Relaxed structures: RbBe2BO3F2

One point defect at a time was put into RbBe2BO3F2: Be vacancy; B vacancy. The perfect cell has 36 atoms. Its lattice was held, and the atoms relaxed.

A neutral Be vacancy in RbBe2BO3F2 (R32), 36-atom cell, spin-polarized, relaxed in PBE (VASP):
{"group": "R3", "cell": {"a": 8.95, "c": 20.518}, "sites": [["B", "3a", 0, 0, 0.993], ["B", "9b", 0.1645, 0.8298, 0.3355], ["Be", "3a", 0, 0, 0.696], ["Be", "9b", 0.0025, 0.5024, 0.3011], ["Be", "9b", 0.0098, 0.5079, 0.6953], ["F", "3a", 0, 0, 0.231], ["F", "3a", 0, 0, 0.7702], ["F", "9b", 0.014, 0.5079, 0.2264], ["F", "9b", 0.0341, 0.5299, 0.7697], ["O", "9b", 0.0015, 0.6563, 0.9966], ["O", "9b", 0.0162, 0.1945, 0.3501], ["O", "9b", 0.1545, 0.0002, 0.993], ["O", "9b", 0.1698, 0.4905, 0.3314], ["Rb", "3a", 0, 0, 0.4829], ["Rb", "9b", 0.1664, 0.3424, 0.8413]]}

A neutral B vacancy in RbBe2BO3F2 (R32), 36-atom cell, spin-polarized, relaxed in PBE (VASP):
{"group": "R32", "cell": {"a": 8.95, "c": 20.518}, "sites": [["B", "9d", 0, 0.4976, 0], ["Be", "6c", 0, 0, 0.3075], ["Be", "18f", 0.0025, 0.5062, 0.6968], ["F", "6c", 0, 0, 0.2325], ["F", "18f", 0.0011, 0.5066, 0.7719], ["O", "9d", 0, 0.1672, 0], ["O", "9d", 0, 0.652, 0], ["O", "18f", 0.0109, 0.1783, 0.336], ["Rb", "3b", 0, 0, 0.5], ["Rb", "9e", 0, 0.4955, 0.5]]}
